Relaxed structures: SrSn2Se3

In SrSn2Se3, one Sn atom in 10 was replaced by Al, In or Bi. All runs used one cell of 30 atoms, in which the atoms and the lattice relaxed.

SrSn2Se3 (C2/m), relaxed in r2SCAN:
{"group": "C2/m", "cell": {"a": 7.49, "b": 13.022, "c": 4.333, "beta": 125.33}, "sites": [["Se", "2d", 0, 0.5, 0.5], ["Se", "4h", 0, 0.1714, 0.5], ["Sn", "4g", 0, 0.3342, 0], ["Sr", "2a", 0, 0, 0]]}

SrSn2Se3 (C2/m), relaxed in PBEsol:
{"group": "C2/m", "cell": {"a": 7.399, "b": 12.876, "c": 4.28, "beta": 125.31}, "sites": [["Se", "2d", 0, 0.5, 0.5], ["Se", "4h", 0, 0.1715, 0.5], ["Sn", "4g", 0, 0.3346, 0], ["Sr", "2a", 0, 0, 0]]}

Al substituting for Sn in SrSn2Se3 (C2/m), 1 in 10, relaxed in r2SCAN:
30
Lattice="6.5408 3.0778 -6.5486 6.5408 3.0778 6.5486 8.6927 -6.0951 0" pbc="T T T"
Se 13.032 -3.001 -4.297
Sn 8.514 -0.073 -4.259
Sn 13.065 0.036 -4.338
Se 8.718 3.084 -4.286
Sn 10.854 -3.141 -2.422
Se 6.517 -0.731 -2.269
Sn 15.267 -2.942 -2.233
Se 15.269 -0.179 -2.218
Se 10.86 0.252 -2.218
Sn 10.862 3.015 -2.233
Sr 8.643 0.014 -0.086
Sr 17.486 0.059 -0.086
Se 8.513 -3.07 -0.015
Se 4.534 -3.013 -0.015
Sr 4.36 0.044 -0.002
Sr 13.065 0.036 0.015
Se 8.718 3.084 0.012
Sr 13.077 6.123 -0.002
Se 13.109 -2.995 0.089
Se 13.02 3.067 0.089
Sn 15.23 -2.894 2.049
Sn 10.9 2.966 2.049
Se 15.408 0 2.125
Se 10.721 0.072 2.125
Sn 11.074 -2.932 2.289
Se 6.557 -0.005 2.252
Sn 8.734 0.136 4.127
Se 13.071 -2.274 4.28
Se 8.718 3.084 4.362
Al 13.065 0.036 5.116

Al substituting for Sn in SrSn2Se3 (C2/m), 1 in 10, relaxed in PBEsol:
30
Lattice="6.4061 3.0017 -6.3791 6.4061 3.0017 6.3791 8.5515 -6.0248 0" pbc="T T T"
Sn 12.818 -0.013 -4.346
Se 12.812 -3.013 -4.179
Sn 8.483 -0.029 -4.214
Se 8.542 3 -4.192
Se 6.471 -0.439 -2.21
Se 14.965 -0.136 -2.182
Se 10.671 0.11 -2.182
Sn 10.637 -3.047 -2.12
Sn 14.968 -2.998 -2.099
Sn 10.669 2.972 -2.099
Se 8.332 -3.025 -0.223
Se 12.816 -3.02 0.001
Sr 4.296 -0.006 -0.006
Sr 12.818 -0.013 -0.01
Sr 21.34 -0.019 -0.006
Se 8.542 3 0.034
Se 12.82 2.994 0.001
Sr 8.593 -0.022 0.055
Sr 17.043 -0.004 0.055
Sn 14.91 -3.002 2.116
Sn 10.726 2.977 2.116
Sn 10.748 -2.998 2.165
Se 6.418 -0.015 2.2
Se 10.792 0.011 2.284
Se 14.844 -0.037 2.284
Se 12.76 -2.588 4.169
Se 8.542 3 4.211
Sn 8.593 0.019 4.259
Al 12.818 -0.013 4.342
Se 10.898 -0.003 6.157

In substituting for Sn in SrSn2Se3 (C2/m), 1 in 10, relaxed in r2SCAN:
30
Lattice="6.5056 3.0486 -6.5044 6.5056 3.0486 6.5044 8.6695 -6.0872 0" pbc="T T T"
Sn 8.699 -0.018 -4.429
Se 13.007 -3.055 -4.286
Sn 13.008 0.006 -4.286
Se 8.674 3.05 -4.241
Sn 10.828 -3.028 -2.167
Se 6.473 0.015 -2.23
Se 10.866 -0.004 -2.239
Se 15.151 0.016 -2.239
Sn 6.525 2.994 -2.153
Sn 10.822 3.105 -2.153
Se 8.723 -3.033 0.02
Se 12.996 -3.041 0.022
Sr 0.01 0.004 0.008
Sr 4.327 -0.002 0.008
Sr 8.674 0.009 -0.016
Sr 13.008 0.006 0.014
Sr 17.343 0.003 -0.016
Se 8.674 3.05 -0.035
Se 17.294 3.045 0.02
Se 13.021 3.053 0.022
Sn 10.812 -3.019 2.075
Sn 15.153 -3.046 2.179
Se 6.504 0.018 2.218
Se 10.834 -0.024 2.235
Se 15.183 0.036 2.235
Sn 10.864 3.058 2.179
Se 13.038 -3.051 4.274
Sn 8.684 -0.009 4.337
Se 8.674 3.05 4.273
In 13.008 0.006 4.372

In substituting for Sn in SrSn2Se3 (C2/m), 1 in 10, relaxed in PBEsol:
30
Lattice="6.4271 3.0149 -6.4286 6.4271 3.0149 6.4286 8.5586 -6.0066 0" pbc="T T T"
Se 10.683 0.01 -6.407
Sn 8.584 0.008 -4.336
Sn 12.848 0.014 -4.298
Se 12.845 -3 -4.221
Se 8.568 3.017 -4.207
Se 6.416 -0.002 -2.211
Se 10.71 0.019 -2.215
Se 14.986 0.008 -2.215
Sn 10.695 -2.986 -2.133
Sn 6.427 2.976 -2.123
Sn 10.71 3.058 -2.123
Se 8.585 -2.997 0.021
Se 12.845 -2.993 0.001
Sr 0.001 0.001 0.001
Sr 4.281 0.003 0.001
Sr 8.566 0.01 -0.004
Sr 12.848 0.014 0.004
Sr 17.129 0.017 -0.004
Se 8.568 3.017 -0.003
Se 12.851 3.021 0.001
Sn 10.684 -2.995 2.093
Sn 14.979 -2.974 2.127
Sn 10.717 3.002 2.127
Se 6.423 0.013 2.208
Se 10.706 0 2.212
Se 14.989 0.028 2.212
Se 12.853 -2.985 4.217
Se 8.568 3.017 4.22
Sn 8.574 -0.001 4.295
In 12.848 0.014 4.335

Bi substituting for Sn in SrSn2Se3 (C2/m), 1 in 10, relaxed in r2SCAN:
30
Lattice="6.5105 3.1197 -6.4969 6.5105 3.1197 6.4969 8.6365 -6.1462 0" pbc="T T T"
Sn 12.995 0.056 -4.366
Se 12.987 -3.011 -4.268
Se 8.676 3.129 -4.332
Sn 8.63 0.124 -4.228
Sn 10.854 -3.025 -2.165
Sn 15.087 -3.038 -2.154
Se 10.788 -0.064 -2.238
Se 6.573 0.239 -2.225
Se 15.201 0.176 -2.238
Sn 10.902 3.15 -2.154
Se 4.399 -3.062 -0.041
Se 8.569 -3.065 -0.041
Se 13.007 -3.036 -0.044
Sr 4.346 0.029 -0.034
Sr 8.687 0.026 0.036
Sr 12.995 0.056 -0.02
Sr 17.303 0.085 0.036
Se 12.982 3.148 -0.044
Se 8.676 3.129 0.066
Sn 10.771 3.104 2.12
Sn 6.582 3.154 2.12
Se 6.492 0.003 2.228
Se 15.119 0.019 2.246
Se 10.87 0.093 2.246
Sn 10.849 -3.132 2.269
Se 8.676 3.129 4.242
Se 12.905 -3.247 4.272
Sn 8.624 0.018 4.332
Bi 12.995 0.056 4.41
Sr 6.496 3.11 6.463

Bi substituting for Sn in SrSn2Se3 (C2/m), 1 in 10, relaxed in PBEsol:
30
Lattice="6.4377 3.0118 -6.4045 6.4377 3.0118 6.4045 8.6165 -6.0935 0" pbc="T T T"
Sn 8.567 -0.012 -4.261
Sn 12.895 -0.042 -4.262
Se 12.907 -3.07 -4.216
Se 8.587 3.005 -4.219
Se 15.048 -0.053 -2.199
Se 6.476 -0.005 -2.204
Se 10.743 -0.031 -2.199
Sn 10.78 -3.071 -2.117
Sn 15.055 -3.063 -2.116
Sn 10.736 2.979 -2.116
Se 8.573 -3.064 -0.039
Se 12.91 -3.074 -0.004
Sr 17.178 -0.058 0.014
Sr 4.298 -0.006 -0.006
Sr 8.612 -0.026 0.014
Sr 12.895 -0.042 -0.006
Se 8.587 3.005 0.003
Se 12.881 2.99 -0.004
Sn 10.786 -3.084 2.143
Sn 6.455 2.984 2.102
Sn 10.719 3.026 2.102
Se 15.021 -0.051 2.219
Se 6.446 -0.026 2.189
Se 10.769 -0.033 2.219
Se 12.876 -3.091 4.201
Se 8.587 3.005 4.205
Sn 8.573 -0.025 4.287
Bi 12.895 -0.042 4.319
Se 10.78 -0.032 6.365
Sr 6.438 3.004 6.398
